Crystal record: Mo2IrO6 (P-3m1)

This crystal was built from Ru2IrO6 (P-3m1; itself made from RuO2 by substitution) by replacing Ru by Mo.

We optimised the atoms and lattice with plane-wave r2SCAN in our DFT code, keeping the symmetry. For comparison we relaxed it with the hybrid HSE06 (our DFT code) and PBEsol (our DFT code).

Computing times, on virtual CPUs of a shared AMD EPYC server
Method | k-points | One run
r2SCAN (our DFT code) | 12×12×4 | 84 s on 1 CPU
PBEsol (our DFT code) | 12×12×4 | 38 s on 1 CPU
r2SCAN+SOC (VASP) | 12×12×4 | not given
r2SCAN+rVV10 (VASP) | 12×12×4 | not given
rMS-RPBEl (VASP) | 12×12×4 | not given
HSE06 (our DFT code) | 11×11×4 | 51 s on 8 CPUs
PBEsol+DMFT (w2dynamics) | 14×14×6 | not given
One run is the wall time to compute the 9-atom cell from scratch, at fixed geometry with those k-points, plus any analysis of its bands, orbitals and charges, which differs between methods. DMFT's k-points and times are for primitive cells, which can have fewer atoms, and one run covers its bands and all the iterations of its loop.

HSE06 tends to make a metal's bands too wide and its moments too large, so a GGA is often nearer to measurement. Bulk Mo2IrO6 was computed with parallel spins. At its relaxed geometry under PBEsol, the lower of two antiparallel starts ends about 20 meV per magnetic atom lower, so the moment, gap and stability given are not the ground state's.

data_Mo2IrO6
_symmetry_space_group_name_H-M 'P-3m1'
_symmetry_Int_Tables_number 164
_cell_length_a 3.515
_cell_length_b 3.515
_cell_length_c 8.354
_cell_angle_alpha 90
_cell_angle_beta 90
_cell_angle_gamma 120
loop_
_atom_site_label
_atom_site_fract_x
_atom_site_fract_y
_atom_site_fract_z
O1 0.6667 0.3333 0.0864
O2 0.3333 0.6667 0.4227
O3 0 0 0.2541
Mo1 0.3333 0.6667 0.1698
Ir1 0 0 0.5

Property | Method and value
Formation energy (eV/atom) | r2SCAN gives −1.449, HSE06 gives −1.279, PBEsol gives −1.284
Spin moment per atom (μB) | r2SCAN gives 0.44, HSE06 gives 0.43, PBEsol gives 0.42
Volume per atom (Å³) | r2SCAN gives 9.93, HSE06 gives 9.76, PBEsol gives 9.76
Bulk modulus (GPa) | r2SCAN gives 296, PBEsol gives 291

It has no band gap in r2SCAN, and the states at the Fermi level are mainly Ir d and O p. It has none in HSE06 either. The machine-learned potential SevenNet-l3i5 disagrees on the volume per atom, giving 10.71 Å³. Dynamical mean-field theory (PBEsol+DMFT in w2dynamics; U = 3.7 eV and J = 0.53 eV on Mo d; a static U of 8 eV on O p) describes the paramagnet at 600 K. Such results depend on U and J, and some true Mott insulators stay metals. The paramagnet is a metal whose carriers scatter off the localised d electrons of Mo, so no mass enhancement is given. It has unscreened d moments of up to 1.9 μB.

At 0 K, PBEsol finds no imaginary vibration at the zone centre, though HSE06 finds it unstable against strain.